Relaxed structures: CoNiAl

Biaxial strain was applied to CoNiAl in the (10-10) plane. Positive strain is tensile. The atoms and the rest of the lattice relaxed, so that the only stress is the imposed one.

CoNiAl (P3m1), -0.75% biaxial strain in the (10-10) plane, spin-polarized, relaxed in PBEsol (VASP):
{"group": "Cm", "cell": {"a": 4.533, "b": 2.58, "c": 5.801, "beta": 90.43}, "sites": [["Al", "2a", 0.1668, 0.5, 0.6668], ["Co", "2a", 0.0003, 0, 0.9995], ["Ni", "2a", 0.333, 0, 0.3337]]}

CoNiAl (P3m1), -1.5% biaxial strain in the (10-10) plane, spin-polarized, relaxed in PBEsol (VASP):
{"group": "Cm", "cell": {"a": 4.564, "b": 2.561, "c": 5.757, "beta": 90.86}, "sites": [["Al", "2a", 0.1669, 0.5, 0.6671], ["Co", "2a", 0.0005, 0, 0.999], ["Ni", "2a", 0.3326, 0, 0.3338]]}

CoNiAl (P3m1), -2.25% biaxial strain in the (10-10) plane, spin-polarized, relaxed in PBEsol (VASP):
{"group": "Cm", "cell": {"a": 4.596, "b": 2.541, "c": 5.713, "beta": 91.25}, "sites": [["Al", "2a", 0.167, 0.5, 0.6674], ["Co", "2a", 0.0007, 0, 0.9987], ["Ni", "2a", 0.3323, 0, 0.3339]]}

CoNiAl (P3m1), -2.25% biaxial strain in the (10-10) plane, other dimensions held, spin-polarized, relaxed in PBEsol (VASP):
{"group": "Cm", "cell": {"a": 4.503, "b": 2.541, "c": 5.713, "beta": 90.0}, "sites": [["Al", "2a", 0.1671, 0.5, 0.6679], ["Co", "2a", 0.0001, 0, 0.9977], ["Ni", "2a", 0.3328, 0, 0.3344]]}
